Relaxed structures from a DFT study of interstitial Ti in GaP (F-43m)

They can include metastable forms and reference structures, such as a clean host or a free molecule. Learned potentials proposed many of the starting structures, and made any amorphous part.

A periodic cell (Ga27P27Ti, charge +4), relaxed in r2SCAN:
55
Lattice="-8.178 0 8.178 0 8.178 8.178 -8.178 8.178 0" pbc="T T T"
Ga -0.101 0.101 0.103
Ga -2.66 2.659 0.095
Ga -5.463 5.472 0.198
Ga -2.648 0.1 2.652
Ga -0.094 2.657 2.658
Ga -5.451 2.756 2.757
Ga -2.76 5.447 2.759
Ga -8.164 5.471 2.763
Ga -5.473 8.162 2.764
P -4.103 4.097 4.109
P -6.816 6.812 4.114
P -9.545 9.544 4.145
Ga -5.467 0.208 5.462
Ga -8.174 2.755 5.479
Ga -2.756 2.753 5.456
Ga -10.732 5.472 5.468
Ga -5.463 5.453 5.464
Ga -0.198 5.474 5.46
Ga -8.166 8.162 5.458
Ga -2.762 8.165 5.476
Ga -5.466 10.737 5.467
P -6.822 4.1 6.825
P -4.109 6.811 6.819
P -9.574 12.253 6.847
P -9.529 6.852 6.863
P -6.85 9.524 6.852
P -12.251 9.573 6.859
Ga -5.477 2.753 8.174
Ga -8.172 5.447 8.173
Ga -2.758 5.47 8.166
Ga -10.902 8.207 8.207
Ga -5.451 8.166 8.168
Ga -8.193 10.914 8.193
P -6.862 6.858 9.527
P -12.26 12.255 9.531
P -9.554 4.129 9.556
P -12.246 6.852 9.58
P -14.966 9.543 9.563
P -4.137 9.544 9.551
P -9.555 9.572 9.555
P -6.848 12.252 9.578
P -9.552 14.955 9.557
Ga -5.472 5.474 10.729
Ga -8.209 8.209 10.902
Ga -10.916 10.917 10.916
P -9.581 6.854 12.246
P -6.859 9.578 12.248
P -12.257 9.525 12.259
P -15 12.264 12.287
P -9.528 12.253 12.259
P -12.278 14.99 12.283
Ti -13.642 13.644 13.643
P -9.56 9.545 14.97
P -12.281 12.265 15.004
P -15.002 14.991 15.006

A periodic cell (Ga27P27Ti, charge +2, atomic moments summing to 1.5 μB), relaxed in r2SCAN:
55
Lattice="-8.178 0 8.178 0 8.178 8.178 -8.178 8.178 0" pbc="T T T"
Ga -2.697 2.697 0.022
Ga -5.47 5.459 0.025
Ga -8.168 8.169 0.012
Ga -5.438 2.718 2.742
Ga -2.72 5.438 2.744
Ga -8.154 5.459 2.711
Ga -10.873 8.178 2.717
Ga -5.461 8.174 2.719
Ga -8.177 10.875 2.724
P -4.079 4.076 4.101
P -6.795 6.798 4.103
P -9.533 9.529 4.107
Ga -8.18 8.146 5.42
Ga -8.154 2.696 5.484
Ga -5.436 5.439 5.46
Ga -13.641 8.178 5.484
Ga -2.698 8.176 5.481
Ga -10.9 10.895 5.458
Ga -8.178 13.637 5.495
Ga -10.795 5.546 5.555
Ga -5.606 10.795 5.623
P -6.794 4.077 6.823
P -4.076 6.797 6.821
P -12.251 9.529 6.825
P -9.532 12.24 6.827
P -9.483 6.825 6.878
P -6.866 9.436 6.891
Ga -8.166 5.382 8.192
Ga -10.94 8.148 8.18
Ga -5.392 8.151 8.202
Ga -13.635 10.874 8.182
Ga -8.169 10.91 8.191
Ga -10.861 13.638 8.181
P -6.852 6.832 9.505
P -9.472 9.439 9.496
P -14.99 9.53 9.547
P -12.232 12.239 9.543
P -9.536 4.077 9.563
P -12.255 6.797 9.563
P -4.081 9.532 9.558
P -6.804 12.241 9.554
P -9.523 14.988 9.552
Ga -5.538 5.548 10.821
Ga -10.733 10.802 10.761
Ga -8.157 8.152 10.963
P -9.537 6.798 12.281
P -6.799 9.531 12.276
P -12.259 9.569 12.281
P -14.993 12.238 12.304
Ti -12.26 12.213 12.28
P -9.514 12.24 12.262
P -12.256 14.992 12.281
P -9.521 9.53 15.013
P -12.28 12.237 15.015
P -14.985 14.987 15.011

A periodic cell (Ga27P27Ti, atomic moments summing to 1.5 μB), relaxed in r2SCAN:
55
Lattice="-8.178 0 8.178 0 8.178 8.178 -8.178 8.178 0" pbc="T T T"
Ga -2.73 5.455 2.729
Ga -10.892 8.174 2.724
Ga -5.46 8.19 2.729
Ga -8.164 10.905 2.741
P -4.09 4.081 4.092
P -6.81 6.808 4.08
P -9.539 9.54 4.094
Ga -8.171 2.727 5.447
Ga -8.188 8.152 5.419
Ga -10.802 5.509 5.514
Ga -5.45 5.456 5.452
Ga -10.9 10.903 5.457
Ga -8.166 13.62 5.477
Ga -5.563 10.805 5.588
P -6.805 4.085 6.815
P -9.521 6.828 6.846
P -4.078 6.805 6.818
P -12.268 9.54 6.817
P -9.537 12.26 6.825
P -6.866 9.465 6.863
Ga -8.185 0.023 8.166
Ga -8.188 5.408 8.174
Ga -10.949 8.159 8.18
Ga -5.417 8.16 8.188
Ga -13.625 10.903 8.188
Ga -8.184 10.907 8.187
Ga -2.737 10.91 8.173
Ga -10.877 13.629 8.191
Ga -5.485 13.623 8.173
P -12.286 6.802 9.547
P -6.864 6.837 9.505
P -14.994 9.547 9.541
P -9.515 9.481 9.514
P -4.088 9.537 9.547
P -12.26 12.28 9.539
P -6.819 12.258 9.534
P -9.527 15.014 9.531
P -9.545 4.082 9.553
Ga -5.539 5.543 10.815
Ga -10.76 10.859 10.815
Ga -8.183 8.166 10.947
Ga -5.457 10.903 10.9
Ga -8.164 13.642 10.865
P -9.458 12.29 12.224
P -9.544 6.802 12.283
P -6.811 9.537 12.268
P -12.294 9.559 12.276
P -14.976 12.267 12.289
Ti -12.244 12.285 12.285
P -12.28 15.017 12.259
Ga -10.912 8.194 13.626
Ga -13.636 16.352 13.636
P -9.547 9.559 14.983
P -12.325 12.262 15.025
P -15 15.008 15.001

A periodic cell (Ga27P27Ti, charge -2), relaxed in r2SCAN:
55
Lattice="-8.178 0 8.178 0 8.178 8.178 -8.178 8.178 0" pbc="T T T"
Ga -10.904 8.172 2.737
Ga -8.145 10.908 2.765
P -4.089 4.082 4.092
P -6.817 6.803 4.069
P -9.534 9.539 4.092
Ga -8.176 8.156 5.424
Ga -10.855 5.539 5.51
Ga -5.457 5.458 5.456
Ga -13.623 8.172 5.454
Ga -5.534 10.831 5.538
Ga -10.896 10.899 5.463
Ga -8.157 13.607 5.471
P -6.809 4.065 6.814
P -9.517 6.816 6.841
P -4.066 6.802 6.816
P -12.267 9.539 6.823
P -6.83 9.489 6.843
P -9.532 12.259 6.826
Ga -8.186 0.015 8.174
Ga -8.172 5.405 8.187
Ga -10.934 8.155 8.182
Ga -5.413 8.154 8.185
Ga -13.596 10.907 8.209
Ga -8.176 10.905 8.181
Ga -10.884 13.608 8.198
Ga -5.474 13.616 8.162
P -12.29 6.803 9.543
P -6.828 6.818 9.531
P -14.993 9.544 9.543
P -9.514 9.49 9.526
P -4.084 9.541 9.543
P -12.238 12.29 9.525
P -6.824 12.264 9.535
P -9.536 15.012 9.536
P -9.543 4.065 9.552
Ga -10.825 10.83 10.817
Ga -10.902 5.458 10.902
Ga -5.494 5.533 10.86
Ga -13.624 8.193 10.913
Ga -8.174 8.155 10.945
Ga -5.461 10.902 10.897
Ga -8.199 13.613 10.888
P -9.535 12.301 12.231
P -9.541 6.802 12.291
P -12.279 9.528 12.255
P -6.817 9.542 12.273
P -15.003 12.292 12.297
Ti -12.269 12.294 12.268
P -12.267 15.044 12.271
Ga -10.922 8.196 13.612
Ga -8.21 10.918 13.595
P -9.553 9.551 14.983
P -12.302 12.302 15.012
P -15.002 15.012 14.999
Ga -10.937 10.916 16.331

A periodic cell (Ga27P27Ti, charge -2, atomic moments summing to 1.1 μB), relaxed in r2SCAN:
55
Lattice="-8.178 0 8.178 0 8.178 8.178 -8.178 8.178 0" pbc="T T T"
Ga -0.065 0.09 0.066
Ga -2.724 0.061 2.716
Ga -2.727 5.454 2.727
P -4.095 4.084 4.097
P -6.819 6.823 4.088
P -9.536 9.57 4.108
Ga -10.807 5.446 5.398
Ga -5.44 10.796 5.437
Ga -5.456 5.459 5.458
Ga -8.184 8.183 5.456
Ga -10.919 10.895 5.478
Ga -8.219 13.649 5.531
P -6.811 4.078 6.822
P -9.537 6.809 6.812
P -4.08 6.818 6.819
P -12.289 9.505 6.8
P -6.819 9.535 6.817
P -9.551 12.265 6.83
Ga -8.181 5.45 8.183
Ga -10.918 8.164 8.17
Ga -5.456 8.18 8.181
Ga -13.62 10.881 8.178
Ga -8.175 10.904 8.177
Ga -10.886 13.638 8.19
Ga -5.539 13.668 8.225
P -9.549 4.086 9.541
P -12.281 6.805 9.54
P -6.806 6.803 9.54
P -9.529 9.519 9.537
P -4.109 9.57 9.529
P -12.232 12.238 9.513
P -14.997 9.583 9.581
P -6.829 12.264 9.556
P -9.56 15.01 9.567
Ga -5.388 5.424 10.806
Ga -8.171 2.775 10.946
Ga -13.63 8.182 10.895
Ga -8.164 8.158 10.919
Ga -10.89 10.886 10.899
Ga -5.475 10.892 10.918
Ga -8.186 13.635 10.895
P -12.146 14.966 12.145
P -14.928 12.247 12.241
P -9.536 6.801 12.281
P -12.249 9.519 12.25
P -6.79 9.496 12.293
P -9.507 12.24 12.251
Ga -10.892 8.18 13.63
Ga -8.162 10.876 13.629
Ti -13.652 13.657 13.654
Ga -13.634 16.265 13.654
P -12.274 12.265 14.93
P -9.583 9.588 14.998
P -15.163 15.06 15.144
Ga -10.954 10.955 16.336

A periodic cell (Ga27P27Ti, charge -1, atomic moments summing to 0.8 μB), relaxed in r2SCAN:
55
Lattice="-8.178 0 8.178 0 8.178 8.178 -8.178 8.178 0" pbc="T T T"
Ga -2.729 5.456 2.727
Ga -10.897 8.181 2.725
Ga -8.16 10.912 2.756
P -4.09 4.078 4.092
P -6.813 6.805 4.074
P -9.536 9.539 4.091
Ga -8.191 8.145 5.421
Ga -5.453 0.003 5.454
Ga -10.837 5.53 5.486
Ga -5.451 5.458 5.453
Ga -10.896 10.898 5.46
Ga -8.166 13.613 5.478
Ga -5.596 10.82 5.589
P -6.806 4.077 6.813
P -9.522 6.807 6.84
P -4.066 6.803 6.813
P -12.269 9.54 6.821
P -9.533 12.257 6.827
P -6.861 9.45 6.867
Ga -8.175 0.023 8.172
Ga -8.175 5.407 8.188
Ga -10.943 8.148 8.172
Ga -5.412 8.145 8.193
Ga -13.607 10.913 8.196
Ga -8.185 10.895 8.187
Ga -10.87 13.623 8.192
Ga -5.484 13.617 8.162
P -9.549 4.073 9.55
P -12.29 6.804 9.547
P -6.827 6.81 9.534
P -9.511 9.464 9.517
P -4.084 9.541 9.539
P -14.99 9.559 9.546
P -12.218 12.274 9.512
P -6.824 12.259 9.534
P -9.528 15.02 9.532
Ga -10.77 10.861 10.782
Ga -5.495 5.523 10.864
Ga -8.169 8.148 10.945
Ga -13.623 8.212 10.926
Ga -5.46 10.898 10.897
Ga -8.186 13.629 10.875
P -9.501 12.278 12.219
P -9.545 6.803 12.289
P -6.818 9.54 12.272
P -12.287 9.608 12.282
P -15.009 12.256 12.325
Ti -12.265 12.287 12.271
P -12.264 15.069 12.269
Ga -10.922 8.212 13.614
Ga -8.189 10.915 13.61
P -9.544 9.56 14.985
P -12.332 12.26 14.999
P -15 15.012 14.995
Ga -10.931 10.917 16.333

A periodic cell (Ga27P27Ti, charge +1, atomic moments summing to 2.1 μB), relaxed in r2SCAN:
55
Lattice="-8.178 0 8.178 0 8.178 8.178 -8.178 8.178 0" pbc="T T T"
Ga -2.708 2.701 0.017
Ga -5.458 5.449 0.011
Ga -8.171 8.175 0.008
Ga -5.443 2.716 2.736
Ga -8.169 5.449 2.722
Ga -2.718 5.439 2.741
Ga -10.877 8.167 2.726
Ga -5.453 8.162 2.727
Ga -8.171 10.871 2.735
P -4.08 4.073 4.1
P -6.802 6.794 4.099
P -9.534 9.523 4.111
Ga -8.165 8.157 5.434
Ga -8.164 2.702 5.472
Ga -5.439 5.44 5.462
Ga -13.633 8.167 5.481
Ga -2.708 8.159 5.473
Ga -10.896 10.896 5.463
Ga -8.165 13.621 5.482
Ga -10.798 5.548 5.561
Ga -5.547 10.791 5.568
P -6.795 4.07 6.824
P -4.073 6.79 6.828
P -12.247 9.522 6.824
P -9.529 12.247 6.829
P -9.482 6.835 6.878
P -6.841 9.473 6.873
Ga -8.166 5.388 8.192
Ga -10.928 8.156 8.194
Ga -5.4 8.157 8.194
Ga -13.623 10.871 8.186
Ga -8.166 10.913 8.192
Ga -10.875 13.622 8.192
P -6.851 6.838 9.506
P -9.486 9.473 9.516
P -12.253 12.25 9.537
P -9.522 14.986 9.545
P -9.533 4.07 9.563
P -12.26 6.792 9.557
P -14.984 9.523 9.551
P -4.079 9.526 9.56
P -6.805 12.252 9.553
Ga -5.538 5.545 10.818
Ga -10.791 10.791 10.81
Ga -8.165 8.158 10.957
P -9.53 6.79 12.285
P -12.258 9.509 12.279
P -6.798 9.527 12.278
P -14.996 12.25 12.283
Ti -12.257 12.26 12.279
P -9.517 12.254 12.275
P -12.256 15 12.28
P -9.533 9.526 15.003
P -12.261 12.253 15.022
P -14.991 14.986 15.014

A periodic cell (Ga27P27Ti, charge +3, atomic moments summing to 0.8 μB), relaxed in r2SCAN:
55
Lattice="-8.178 0 8.178 0 8.178 8.178 -8.178 8.178 0" pbc="T T T"
Ga -0.098 0.098 0.096
Ga -2.686 2.701 0.067
Ga -5.472 5.48 0.173
Ga -2.662 0.098 2.658
Ga -0.076 2.695 2.675
Ga -5.453 2.748 2.754
Ga -2.752 5.45 2.755
Ga -8.17 5.465 2.756
Ga -5.474 8.17 2.756
P -4.104 4.098 4.107
P -6.821 6.814 4.109
P -9.546 9.552 4.131
Ga -5.468 0.161 5.463
Ga -8.176 2.748 5.476
Ga -2.752 2.75 5.456
Ga -10.759 5.477 5.461
Ga -5.462 5.458 5.464
Ga -0.166 5.48 5.469
Ga -8.175 8.172 5.455
Ga -2.752 8.171 5.476
Ga -5.467 10.751 5.467
P -6.823 4.1 6.824
P -4.106 6.816 6.823
P -6.845 9.52 6.849
P -12.257 9.566 6.849
P -9.57 12.255 6.846
P -9.53 6.847 6.853
Ga -5.476 2.747 8.175
Ga -8.178 5.449 8.178
Ga -2.754 5.468 8.172
Ga -10.909 8.197 8.2
Ga -5.452 8.172 8.178
Ga -8.189 10.91 8.192
P -6.852 6.847 9.534
P -4.126 9.555 9.547
P -12.261 12.253 9.533
P -9.556 4.125 9.554
P -12.254 6.846 9.578
P -14.978 9.551 9.563
P -9.556 9.562 9.551
P -6.841 12.253 9.575
P -9.554 14.964 9.559
Ga -5.462 5.475 10.761
Ga -8.203 8.202 10.904
Ga -10.915 10.911 10.917
P -9.572 6.848 12.255
P -12.26 9.523 12.264
P -6.851 9.566 12.257
P -15 12.231 12.291
P -9.531 12.255 12.265
P -12.241 14.996 12.263
Ti -13.647 13.652 13.641
P -9.561 9.553 14.981
P -12.284 12.249 15.002
P -15.027 14.998 15.044

A periodic cell (Ga27P27Ti, charge +2, atomic moments summing to 1.4 μB), relaxed in r2SCAN:
55
Lattice="-8.178 0 8.178 0 8.178 8.178 -8.178 8.178 0" pbc="T T T"
P -3.999 4.092 3.998
P -9.503 9.501 4.047
P -6.808 6.797 4.053
Ti -5.435 2.719 5.428
Ga -5.426 5.522 5.418
Ga -8.149 8.164 5.431
Ga -10.757 10.909 5.391
P -9.54 6.812 6.77
P -4.063 6.792 6.806
P -12.254 9.492 6.791
P -6.795 9.519 6.788
P -9.509 12.258 6.807
P -6.862 4.075 6.859
Ga -5.436 8.168 8.141
Ga -8.153 10.875 8.145
Ga -8.213 5.534 8.206
Ga -10.855 8.139 8.19
Ga -10.883 13.611 8.16
Ga -8.17 16.325 8.164
Ga -13.649 10.902 8.29
P -9.517 4.071 9.515
P -12.273 6.809 9.504
P -6.77 6.81 9.531
P -15 9.498 9.542
P -9.527 9.539 9.518
P -4.05 9.5 9.5
P -12.236 12.259 9.534
P -6.814 12.256 9.506
P -9.528 14.967 9.526
Ga -10.815 5.54 10.814
Ga -8.195 8.14 10.837
Ga -5.392 10.911 10.753
Ga -13.609 8.169 10.894
Ga -16.336 10.896 10.887
Ga -10.899 10.878 10.892
Ga -13.62 13.599 10.89
Ga -8.166 13.611 10.881
Ga -10.885 16.333 10.881
P -14.973 12.242 12.247
P -9.542 12.259 12.232
P -12.232 14.947 12.227
P -9.505 6.817 12.269
P -12.25 9.518 12.252
P -6.808 9.489 12.252
Ga -10.9 8.165 13.612
Ga -13.613 10.884 13.608
Ga -8.297 10.901 13.644
Ga -16.333 13.598 13.599
Ga -10.897 13.6 13.615
Ga -13.619 16.189 13.603
P -9.547 9.499 14.998
P -12.252 12.242 14.971
P -14.996 14.947 14.988
Ga -10.892 10.898 16.333
Ga -13.609 13.597 16.325

A periodic cell (Ga27P27Ti, charge -2), relaxed in r2SCAN:
55
Lattice="-8.178 0 8.178 0 8.178 8.178 -8.178 8.178 0" pbc="T T T"
Ga -5.511 5.474 0.037
Ga -2.708 0.067 2.679
P -4.069 4.083 4.086
P -6.812 6.798 4.072
P -9.502 9.561 4.068
Ga -5.445 5.446 5.446
Ga -8.189 8.158 5.436
Ga -5.472 10.733 5.433
Ga -10.864 10.901 5.449
Ga -13.578 8.209 5.462
Ga -8.191 13.605 5.537
P -6.802 4.068 6.81
P -9.537 6.791 6.797
P -4.074 6.797 6.815
P -12.226 9.53 6.81
P -6.822 9.476 6.829
P -9.53 12.257 6.844
Ga -8.163 5.445 8.176
Ga -5.441 8.144 8.199
Ga -10.885 8.159 8.167
Ga -0.059 8.201 8.173
Ga -13.608 10.869 8.166
Ga -8.159 10.881 8.177
Ga -10.896 13.613 8.187
P -9.539 4.08 9.52
P -12.253 6.799 9.524
P -14.996 9.532 9.527
P -9.507 9.5 9.549
P -4.088 9.582 9.493
P -12.232 12.226 9.522
P -6.822 12.268 9.539
P -9.553 14.979 9.546
P -6.77 6.761 9.567
Ga -8.151 2.756 10.883
Ga -10.879 5.451 10.899
Ga -8.135 8.136 10.918
Ga -13.63 8.152 10.868
Ga -10.89 10.871 10.903
Ga -5.447 10.903 10.893
Ga -13.518 13.564 10.885
Ga -8.184 13.622 10.89
P -12.258 9.486 12.24
P -9.52 12.245 12.242
P -12.166 15.061 12.185
P -9.503 6.786 12.287
P -6.784 9.517 12.263
P -15.004 12.171 12.298
Ga -10.844 13.63 13.547
Ga -10.886 8.155 13.617
Ga -8.165 10.881 13.611
Ti -13.632 13.589 13.6
P -12.333 12.228 14.927
P -9.574 9.57 14.972
P -15.008 15.111 15.051
Ga -10.929 10.966 16.303

A periodic cell (Ga64P64Ti, charge +2, atomic moments summing to 1.5 μB), relaxed in r2SCAN:
129
Lattice="-10.904 0 10.904 0 10.904 10.904 -10.904 10.904 0" pbc="T T T"
Ga -0.009 0.01 0.009
Ga -2.718 2.72 0.007
Ga -5.434 5.438 0.009
Ga -8.2 8.196 0.008
Ga -2.715 0.011 2.715
Ga -5.442 2.727 2.724
Ga -0.007 2.72 2.718
Ga -2.727 5.442 2.727
Ga -8.177 5.456 2.732
Ga -10.903 8.188 2.726
Ga -5.455 8.177 2.733
Ga -8.188 10.906 2.729
P -4.089 4.088 4.089
P -6.815 6.815 4.092
P -9.54 9.542 4.09
P -12.264 12.267 4.087
Ga -5.428 0.015 5.429
Ga -2.725 2.726 5.441
Ga -0.01 5.438 5.434
Ga -13.618 8.199 5.428
Ga -10.9 10.907 5.442
Ga -8.175 2.734 5.453
Ga -10.897 5.456 5.453
Ga -5.451 5.451 5.45
Ga -8.179 8.18 5.451
Ga -2.733 8.177 5.455
Ga -5.455 10.901 5.454
P -6.815 4.092 6.814
P -9.537 6.815 6.814
P -4.092 6.815 6.815
P -12.26 9.539 6.813
P -6.815 9.54 6.815
P -14.994 12.273 6.814
P -9.532 12.269 6.812
P -12.273 14.997 6.814
Ga -10.939 13.596 8.149
Ga -8.201 0.016 8.2
Ga -10.904 2.726 8.188
Ga -5.454 2.733 8.175
Ga -13.616 5.436 8.196
Ga -8.179 5.451 8.179
Ga -2.732 5.456 8.177
Ga -10.896 8.177 8.175
Ga -5.451 8.181 8.178
Ga -0.009 8.196 8.2
Ga -13.608 10.925 8.152
Ga -8.175 10.9 8.175
Ga -2.729 10.906 8.188
Ga -16.242 8.302 8.284
Ga -8.352 16.248 8.349
P -9.541 4.087 9.541
P -12.258 6.815 9.539
P -6.815 6.815 9.537
P -9.539 9.542 9.539
P -4.089 9.542 9.54
P -17.72 12.273 9.538
P -12.273 12.261 9.546
P -6.812 12.269 9.532
P -14.995 14.995 9.539
P -12.272 17.721 9.54
P -14.925 9.601 9.61
P -9.631 14.894 9.632
Ga -8.188 2.726 10.905
Ga -10.902 5.442 10.903
Ga -5.453 5.456 10.897
Ga -13.603 8.151 10.931
Ga -8.174 8.177 10.896
Ga -2.726 8.188 10.903
Ga -16.383 10.926 10.927
Ga -10.899 10.899 10.898
Ga -5.442 10.907 10.9
Ga -13.638 13.635 10.896
Ga -8.148 13.596 10.939
Ga -10.937 16.381 10.937
P -12.267 4.089 12.267
P -14.995 6.815 12.274
P -9.538 6.815 12.259
P -17.722 9.537 12.272
P -12.267 9.547 12.267
P -6.812 9.539 12.261
P -20.446 12.267 12.269
P -14.988 12.262 12.262
P -9.547 12.261 12.272
P -4.087 12.267 12.265
P -17.72 14.996 12.26
P -12.268 14.981 12.268
P -6.813 14.998 12.272
P -14.993 17.721 12.261
P -9.539 17.721 12.272
P -12.266 20.445 12.267
Ga -8.196 5.437 13.617
Ga -10.931 8.151 13.602
Ga -5.428 8.198 13.618
Ga -13.636 10.899 13.635
Ga -8.152 10.926 13.607
Ga -16.385 13.597 13.596
Ga -10.897 13.635 13.637
Ga -13.599 16.38 13.599
P -9.61 9.602 14.925
P -14.907 14.898 14.907
P -12.274 6.815 14.996
P -14.995 9.541 14.995
P -17.722 12.269 15.001
P -12.263 12.262 14.987
P -6.814 12.273 14.995
P -20.453 14.992 14.984
P -9.539 14.995 14.994
P -17.704 17.707 14.988
P -12.261 17.721 14.993
P -14.983 20.455 14.983
Ga -8.287 8.302 16.243
Ga -16.186 16.258 16.187
Ga -19.095 13.643 16.343
Ga -10.927 10.927 16.382
Ga -13.596 13.597 16.385
P -12.272 9.538 17.722
P -15.001 12.269 17.721
P -9.539 12.273 17.719
P -12.26 14.996 17.72
P -17.722 15.051 17.721
P -20.444 17.704 17.735
Ti -17.721 17.688 17.719
P -14.986 17.707 17.705
P -17.719 20.457 17.719
Ga -16.343 13.643 19.094
P -12.268 12.267 20.446
P -17.735 17.704 20.442
P -14.983 14.992 20.453
P -20.454 20.454 20.453

A periodic cell (Ga64P64Ti, atomic moments summing to 1.5 μB), relaxed in r2SCAN:
129
Lattice="-10.904 0 10.904 0 10.904 10.904 -10.904 10.904 0" pbc="T T T"
Ga -0.003 0.002 0.001
Ga -2.72 0.005 2.718
Ga -5.448 2.725 2.724
Ga -2.725 5.447 2.729
Ga -8.179 5.454 2.724
Ga -10.898 8.177 2.723
Ga -5.454 8.178 2.727
Ga -8.179 10.905 2.728
P -4.089 4.087 4.09
P -6.815 6.814 4.089
P -9.537 9.542 4.088
P -12.263 12.268 4.087
Ga -2.721 2.728 5.449
Ga -10.901 5.454 5.448
Ga -13.609 8.193 5.427
Ga -16.347 10.898 5.449
Ga -10.896 10.908 5.449
Ga -8.176 2.725 5.452
Ga -5.45 5.453 5.452
Ga -8.177 8.18 5.45
Ga -2.726 8.179 5.455
Ga -5.45 10.904 5.454
P -6.813 4.088 6.815
P -9.537 6.815 6.813
P -4.088 6.815 6.817
P -12.255 9.544 6.807
P -6.813 9.541 6.816
P -14.992 12.272 6.808
P -9.535 12.264 6.812
P -12.27 14.998 6.813
Ga -10.902 2.723 8.181
Ga -5.45 2.726 8.177
Ga -13.616 5.446 8.177
Ga -8.176 5.452 8.178
Ga -2.726 5.454 8.181
Ga -10.899 8.18 8.174
Ga -5.45 8.18 8.179
Ga -16.245 8.252 8.241
Ga -13.62 10.912 8.154
Ga -8.175 10.904 8.18
Ga -2.725 10.904 8.181
Ga -10.932 13.601 8.158
Ga -8.291 16.245 8.316
P -9.536 4.087 9.54
P -12.253 6.809 9.54
P -6.812 6.815 9.541
P -9.539 9.541 9.543
P -4.087 9.541 9.542
P -17.724 12.271 9.537
P -12.277 12.256 9.543
P -6.808 12.269 9.536
P -14.993 14.993 9.541
P -12.267 17.724 9.54
P -14.947 9.578 9.582
P -9.616 14.917 9.608
Ga -13.631 2.731 10.9
Ga -8.18 2.725 10.907
Ga -10.898 5.446 10.905
Ga -5.447 5.456 10.904
Ga -13.613 8.153 10.917
Ga -8.173 8.181 10.904
Ga -2.724 8.179 10.904
Ga -16.379 10.912 10.912
Ga -10.902 10.902 10.902
Ga -5.448 10.905 10.902
Ga -13.634 13.63 10.901
Ga -8.157 13.608 10.927
Ga -10.928 16.372 10.928
Ga -8.192 19.081 10.902
P -12.266 4.089 12.267
P -14.995 6.81 12.272
P -9.534 6.812 12.264
P -17.725 9.536 12.269
P -12.27 9.541 12.263
P -6.804 9.536 12.269
P -20.446 12.267 12.27
P -14.993 12.259 12.26
P -9.543 12.262 12.271
P -4.086 12.27 12.263
P -17.72 14.998 12.263
P -12.271 14.985 12.27
P -6.809 14.994 12.271
P -14.992 17.725 12.267
P -9.541 17.723 12.271
P -12.265 20.445 12.265
Ga -10.902 2.729 13.631
Ga -10.927 8.154 13.608
Ga -13.633 10.901 13.631
Ga -8.154 10.921 13.616
Ga -16.377 13.606 13.608
Ga -10.9 13.632 13.633
Ga -19.079 16.356 13.639
Ga -13.611 16.373 13.615
Ga -16.346 19.081 13.646
P -9.606 9.598 14.932
P -14.934 14.928 14.934
P -12.268 6.809 15.001
P -14.992 9.54 14.994
P -17.723 12.266 15
P -12.265 12.264 14.989
P -6.806 12.27 14.996
P -20.444 14.995 14.992
P -9.537 14.992 14.993
P -17.723 17.725 15.004
P -12.254 17.724 14.985
P -14.98 20.456 14.986
Ga -8.276 8.297 16.257
Ga -16.199 16.286 16.262
Ga -10.923 10.924 16.38
Ga -19.085 13.641 16.359
Ga -13.606 13.61 16.378
Ga -21.794 16.355 16.363
P -12.266 9.534 17.728
P -14.995 12.268 17.724
P -9.537 12.271 17.725
P -17.739 15.017 17.721
P -12.253 14.99 17.723
P -20.419 17.714 17.723
Ti -17.691 17.728 17.735
P -14.906 17.718 17.681
P -17.741 20.476 17.7
Ga -16.361 13.651 19.073
Ga -21.791 19.077 19.086
Ga -19.087 21.804 19.086
P -12.269 12.268 20.446
P -14.991 15.001 20.441
P -17.766 17.7 20.475
P -20.448 20.451 20.45
Ga -16.36 16.357 21.803
